Relaxed structures: K2IrBr6

Films of K2IrBr6 with (001) faces were cut to different thicknesses. Each has the bulk's composition, and bare surfaces. Indices refer to the conventional cell of the ordered crystal (C2/m). The in-plane lattice was held at the bulk's, and all atoms relaxed.

The (001) surface of K2IrBr6 (C2/m), 5.9 Å film, spin-polarized, relaxed in r2SCAN:
9
Lattice="7.1931 0.0412 0 -3.4437 6.3153 0 0 0 16.4105" pbc="T T F"
Br 1.739 3.259 6.658
Br 3.428 0.214 6.813
Br 5.22 3.252 6.813
K 6.944 0.188 7.04
Ir 3.393 2.282 8.205
K -0.157 4.377 9.37
Br 1.567 1.312 9.597
Br 3.359 4.35 9.597
Br 5.048 1.306 9.753

The (001) surface of K2IrBr6 (C2/m), 5.9 Å film, spin-polarized, relaxed in PBEsol:
9
Lattice="7.1114 0.0003 0 -3.44 6.224 0 0 0 16.4105" pbc="T T F"
Br 1.638 3.229 6.739
Br 3.337 0.206 6.783
Br 5.106 3.205 6.783
K 6.862 0.147 7.061
Ir 3.342 2.224 8.205
K -0.177 4.3 9.349
Br 1.579 1.242 9.627
Br 3.348 4.241 9.627
Br 5.046 1.218 9.671

The (001) surface of K2IrBr6 (C2/m), 11.9 Å film, spin-polarized, relaxed in r2SCAN:
18
Lattice="7.1931 0.0412 0 -3.4437 6.3153 0 0 0 22.3403" pbc="T T F"
Br 1.848 3.194 6.446
Br 3.51 0.146 6.867
K 6.972 0.172 6.909
Br 5.32 3.214 6.867
Ir 3.386 2.287 8.135
Br 1.48 1.384 9.465
Br 3.254 4.392 9.465
K -0.245 4.429 9.684
Br 4.949 1.365 9.819
Br -1.961 5.441 12.522
K 3.232 2.377 12.656
Br -0.267 2.414 12.876
Br 1.507 5.422 12.876
Ir -0.399 4.519 14.205
K 6.652 0.36 15.431
Br 2.921 0.345 15.473
Br 4.86 3.633 15.473
Br 1.139 3.612 15.894

The (001) surface of K2IrBr6 (C2/m), 11.9 Å film, spin-polarized, relaxed in PBEsol:
18
Lattice="7.1114 0.0003 0 -3.44 6.224 0 0 0 22.3403" pbc="T T F"
Br 1.562 3.274 6.718
Br 3.262 0.239 6.837
Br 5.041 3.254 6.837
K 6.752 0.212 7.044
Ir 3.242 2.283 8.219
Br 1.457 1.322 9.622
Br 3.219 4.31 9.622
K -0.293 4.368 9.618
Br 4.916 1.295 9.729
Br -2 5.375 12.611
K 3.209 2.302 12.723
Br -0.303 2.36 12.719
Br 1.459 5.348 12.719
Ir -0.326 4.387 14.121
K 6.715 0.234 15.296
Br 3.093 0.207 15.503
Br 4.986 3.417 15.503
Br 1.353 3.397 15.622

The (001) surface of K2IrBr6 (C2/m), 17.8 Å film, spin-polarized, relaxed in r2SCAN:
27
Lattice="7.1931 0.0412 0 -3.4437 6.3153 0 0 0 28.2701" pbc="T T F"
Br 1.853 3.191 6.412
Br 3.519 0.143 6.81
Br 5.326 3.207 6.81
K 6.981 0.166 6.868
Ir 3.403 2.277 8.091
Br 1.503 1.373 9.424
Br 3.275 4.377 9.424
K -0.207 4.406 9.601
Br 4.976 1.349 9.762
Br -1.908 5.409 12.387
K 3.256 2.363 12.565
Br -0.229 2.379 12.886
Br 1.556 5.406 12.886
Ir -0.406 4.524 14.135
Br 2.861 0.353 15.384
Br 4.824 3.682 15.384
K 6.568 0.41 15.705
Br 1.096 3.638 15.883
Br 4.848 1.424 18.508
K -0.605 4.641 18.669
Br 1.129 1.359 18.847
Br 3.106 4.711 18.847
Ir 6.422 0.496 20.179
K 2.843 2.607 21.402
Br -0.888 2.588 21.46
Br 1.055 5.881 21.46
Br -2.666 5.856 21.858

The (001) surface of K2IrBr6 (C2/m), 17.8 Å film, spin-polarized, relaxed in PBEsol:
27
Lattice="7.1114 0.0003 0 -3.44 6.224 0 0 0 28.2701" pbc="T T F"
Br 1.754 3.16 6.586
Br 3.432 0.132 6.888
Br 5.216 3.157 6.888
K 6.878 0.138 6.988
Ir 3.351 2.219 8.204
Br 1.494 1.31 9.552
K -0.202 4.314 9.639
Br 3.247 4.283 9.552
Br 4.962 1.268 9.809
Br -1.921 5.328 12.395
K 3.226 2.292 12.575
Br -0.245 2.32 12.891
Br 1.522 5.316 12.891
Ir -0.427 4.447 14.135
Br 2.831 0.349 15.379
Br 4.736 3.578 15.379
K 6.472 0.377 15.695
Br 1.068 3.565 15.875
Br 4.736 1.401 18.461
K -0.651 4.579 18.631
Br 1.092 1.359 18.718
Br 3.01 4.611 18.718
Ir 6.347 0.451 20.066
K 2.82 2.532 21.282
Br -0.845 2.538 21.382
Br 1.042 5.736 21.382
Br -2.608 5.733 21.684
